Relaxed structures: Ti3NbO8

In Ti3NbO8, every Ti atom was replaced by Mo, Hf or W. Each began in the structure of Ti3NbO8, and the atoms and the lattice relaxed within its symmetry.

W3NbO8 (P2/m), held on the lattice of Ti3NbO8, relaxed in PBE:
{"group": "P2/m", "cell": {"a": 4.707, "b": 2.978, "c": 9.416, "beta": 90.58}, "sites": [["Nb", "1f", 0, 0.5, 0.5], ["O", "2m", 0.2105, 0, 0.8969], ["O", "2m", 0.2123, 0, 0.3946], ["O", "2n", 0.2911, 0.5, 0.1458], ["O", "2n", 0.294, 0.5, 0.6503], ["W", "1b", 0, 0.5, 0], ["W", "2m", 0.4997, 0, 0.7511]]}
